Crystal record: ScNi2Pb (Fm-3m)

ScNi2Pb was modelled from ScCo2Sn (Fm-3m) by replacing Sn by Pb, then replacing Co by Ni.

How was it computed?
The geometry is from r2SCAN (our DFT code, 500 eV cutoff) under symmetry constraints. Values from the hybrid HSE06 (our DFT code), PBEsol (our DFT code) and the machine-learned potential SevenNet-l3i5 follow a separate relaxation.

Computing times, on virtual CPUs of a shared AMD EPYC server
Method | k-points | One run
r2SCAN (our DFT code) | 11×11×11 | 41 s on 1 CPU
r2SCAN (VASP) | 11×11×11 | not given
PBEsol (our DFT code) | 11×11×11 | 20 s on 1 CPU
rMS-RPBEl (VASP) | 11×11×11 | not given
r2SCAN+rVV10 (VASP) | 11×11×11 | not given
HSE06 (our DFT code) | 9×9×9 | 24 s on 4 CPUs
RPA@PBEsol (VASP) | n/a | not given
SevenNet-l3i5 | n/a | under 1 s on 1 CPU
PBEsol+DMFT (w2dynamics) | 16×16×16 | not given
One run is the wall time to compute the 4-atom cell from scratch, at fixed geometry with those k-points, plus any analysis of its bands, orbitals and charges, which differs between methods. The RPA's time for a cell covers about twenty starts of its program, on the primitive cell and several k-meshes, which count as one run. DMFT's k-points and times are for primitive cells, which can have fewer atoms, and one run covers its bands and all the iterations of its loop.

The properties listed below are for a state with no moment on Ni. The Fermi velocity is from interpolated bands, which at times puts it 10 to 20% too low. HSE06 tends to make a metal's bands too wide and its moments too large, so a GGA is often nearer to measurement. The density of states is a broadened average over interpolated bands, and can be 20% or more from the value at the Fermi level itself.

Where are the atoms?
The crystal is cubic (Fm-3m). Its primitive cell in extended XYZ format, in Å:
4
Lattice="0 3.1527 3.1527 3.1527 0 3.1527 3.1527 3.1527 0" pbc="T T T"
Sc 0 0 0
Ni 1.576 1.576 1.576
Ni 4.729 4.729 4.729
Pb 3.153 3.153 3.153

What does the calculation predict?
Property | r2SCAN | HSE06 | PBEsol | SevenNet-l3i5
Formation energy (eV/atom) | −0.303 | −0.403 | −0.330 | −0.342
Volume per atom (Å³) | 15.67 | 15.65 | 15.40 | 15.75
Bulk modulus (GPa) | n/a | 127 | 130 | 99
Density of states at E_F (states/eV per atom) | 0.59 | 0.41 | 0.62 | n/a
Shear modulus (GPa) | n/a | 49 | 45 | 32
Debye temperature from elasticity (K) | n/a | 299 | 285 | 243
Highest phonon at Γ (cm⁻¹) | 223 | 222 | 224 | 204
Mean Fermi velocity (10⁵ m/s) | 4.2 | 5.7 | 4.0 | n/a

It has no band gap in r2SCAN. It has none in HSE06 either. Dynamical mean-field theory (PBEsol+DMFT in w2dynamics; U = 8.5 eV and J = 0.93 eV on Ni d) describes the paramagnet at 600 K. Such results depend on U and J. The paramagnet is a Fermi liquid. It has a mass enhancement of 1.3 and no large unscreened d moment.

What is known of its stability?
At 0 K, r2SCAN finds no imaginary vibration at the zone centre. The RPA's numerical error is about 5 meV per atom in a crystal with a clear gap and 15 in one without (40 in a magnetic metal), or at times three times that, so it doesn't resolve smaller differences. Its formation energies count from magnetic elements whose own energies can be 0.1 to 0.2 eV per atom off. In RPA@PBEsol (VASP), at the r2SCAN geometry and so with some strain energy, this crystal's formation energy from the elements is −0.342 eV/atom.